Relaxed structures: Ti2Pt2GeSi

In strained Ti2Pt2GeSi, one Ti atom in 8 (10-fold site) was replaced by Sc, V or Zr. All runs used one cell of 24 atoms, in which the atoms and the lattice normal to the strained plane relaxed.

Ti2Pt2GeSi (R3m), under -0.8% of biaxial strain in the (0001) plane ({111} on the underlying cubic axes), relaxed in PBE (GPAW):
{"group": "R3m", "cell": {"a": 4.168, "c": 20.734}, "sites": [["Ge", "3a", 0, 0, 0.749], ["Pt", "3a", 0, 0, 0.1271], ["Pt", "3a", 0, 0, 0.6231], ["Si", "3a", 0, 0, 0.2497], ["Ti", "3a", 0, 0, 0.0002], ["Ti", "3a", 0, 0, 0.501]]}

Sc substituting for Ti (10-fold site) in Ti2Pt2GeSi (R3m), under -0.8% of biaxial strain in the (0001) plane ({111} on the underlying cubic axes), 1 in 8, relaxed in PBE (GPAW):
{"group": "R3m", "cell": {"a": 8.336, "c": 20.95}, "sites": [["Ge", "3a", 0, 0, 0.2515], ["Ge", "9b", 0.0012, 0.5006, 0.2515], ["Pt", "3a", 0, 0, 0.377], ["Pt", "3a", 0, 0, 0.8699], ["Pt", "9b", 0.0079, 0.504, 0.3779], ["Pt", "9b", 0.1669, 0.3337, 0.2061], ["Sc", "3a", 0, 0, 0.9992], ["Si", "3a", 0, 0, 0.751], ["Si", "9b", 0.1673, 0.3346, 0.0844], ["Ti", "3a", 0, 0, 0.4984], ["Ti", "9b", 0.0005, 0.5002, 0.9991], ["Ti", "9b", 0.167, 0.3339, 0.832]]}

V substituting for Ti (10-fold site) in Ti2Pt2GeSi (R3m), under -0.8% of biaxial strain in the (0001) plane ({111} on the underlying cubic axes), 1 in 8, spin-polarized, relaxed in PBE (GPAW):
{"group": "R3m", "cell": {"a": 8.336, "c": 20.69}, "sites": [["Ge", "3a", 0, 0, 0.2509], ["Ge", "9b", 0.167, 0.334, 0.5845], ["Pt", "3a", 0, 0, 0.3767], ["Pt", "3a", 0, 0, 0.8738], ["Pt", "9b", 0.0002, 0.5001, 0.873], ["Pt", "9b", 0.1676, 0.3351, 0.71], ["Si", "3a", 0, 0, 0.7503], ["Si", "9b", 0.0005, 0.5003, 0.75], ["Ti", "3a", 0, 0, 0.499], ["Ti", "9b", 0.0002, 0.5001, 0.9998], ["Ti", "9b", 0.1668, 0.3335, 0.8325], ["V", "3a", 0, 0, 0.0001]]}

Zr substituting for Ti (10-fold site) in Ti2Pt2GeSi (R3m), under -0.8% of biaxial strain in the (0001) plane ({111} on the underlying cubic axes), 1 in 8, relaxed in PBE (GPAW):
{"group": "R3m", "cell": {"a": 8.336, "c": 20.912}, "sites": [["Ge", "3a", 0, 0, 0.2513], ["Ge", "9b", 0.0031, 0.5015, 0.2505], ["Pt", "3a", 0, 0, 0.377], ["Pt", "3a", 0, 0, 0.8707], ["Pt", "9b", 0.0002, 0.5001, 0.8728], ["Pt", "9b", 0.007, 0.5035, 0.3778], ["Si", "3a", 0, 0, 0.7507], ["Si", "9b", 0.168, 0.3359, 0.0846], ["Ti", "3a", 0, 0, 0.4987], ["Ti", "9b", 0, 0.5, 0.9996], ["Ti", "9b", 0.1667, 0.3334, 0.8321], ["Zr", "3a", 0, 0, 0.9993]]}
